Crystal record: PbZn3O4 (P-4m2)

PbZn3O4 was modelled from CdZn3Te4 (P-4m2; itself made from ZnTe by substitution) by replacing Te by O, then replacing Cd by Pb.

Method
Our DFT code relaxed the cell in r2SCAN, with our DFT code's soft PAW datasets, plane waves to 500 eV, Gaussian smearing of 0.02 eV. A copy was also relaxed with the hybrid HSE06 (our DFT code).

Computing times, on virtual CPUs of a shared AMD EPYC server
Method | k-points | One run
r2SCAN (our DFT code) | 8×8×3 | 32 s on 1 CPU
revTPSS (VASP) | 8×8×3 | not given
r2SCAN0 (VASP) | 5×5×2 | not given
HSE06 (our DFT code) | 5×5×2 | 41 s on 1 CPU
RPA@r2SCAN (VASP) | n/a | not given
One run is the wall time to compute the 8-atom cell from scratch, at fixed geometry with those k-points, plus any analysis of its bands, orbitals and charges, which differs between methods. Semilocal runs correct the energies, forces and stresses of HSE06 (our DFT code) for a coarse k-mesh, and a single run's time leaves them out. The RPA's time for a cell covers about twenty starts of its program, on the primitive cell and several k-meshes, which count as one run.

A machine-learned potential finds that this structure, once disturbed, distorts and gains at least 20 meV per atom. Spin-orbit coupling is left out of the properties listed below, though the crystal holds Pb. The HSE06 k-mesh is coarse, which can put its gap about 0.1 eV off.

Properties
Band gap (eV): r2SCAN gives 0.87, HSE06 gives 1.41
Formation energy (eV/atom): r2SCAN gives −1.396, HSE06 gives −1.267
Volume per atom (Å³): r2SCAN gives 13.72, HSE06 gives 13.86
Harmonic-mean electron mass (m_e): r2SCAN gives 0.226, HSE06 gives 0.257

In r2SCAN the gap is indirect; the valence edge is mainly O p and Pb s; the conduction edge is mainly Zn s, Pb p and O s. r2SCAN0 typically makes a semiconductor's gap 0.7 eV too wide. The hybrid r2SCAN0 in the program VASP disagrees on the band gap, giving 2.50 eV. RevTPSS in the program VASP disagrees on the band gap, giving 0.30 eV.

Stability
At 0 K, r2SCAN finds no imaginary vibration at the zone centre, though PBEsol in the program VASP finds it unstable against strain. The RPA's numerical error is about 5 meV per atom in a crystal with a clear gap and 15 in one without, or at times three times that, so it doesn't resolve smaller differences. In RPA@r2SCAN (VASP), at the r2SCAN geometry, this crystal's formation energy from the elements is −1.459 eV/atom.

Structure
The crystal is tetragonal (P-4m2). Its primitive cell in JSON:
{"lattice_angstrom": [[-3.3991, 0.0, 0.0], [0.0, -3.3991, 0.0], [0.0, 0.0, 9.4997]], "species": ["Zn", "Zn", "Zn", "Pb", "O", "O", "O", "O"], "fractional": [[0.0, 0.0, 0.0], [0.5, 0.5, 0.2164], [0.5, 0.5, 0.7836], [0.0, 0.0, 0.5], [0.0, 0.5, 0.1083], [0.5, 0.0, 0.3248], [0.0, 0.5, 0.6752], [0.5, 0.0, 0.8917]]}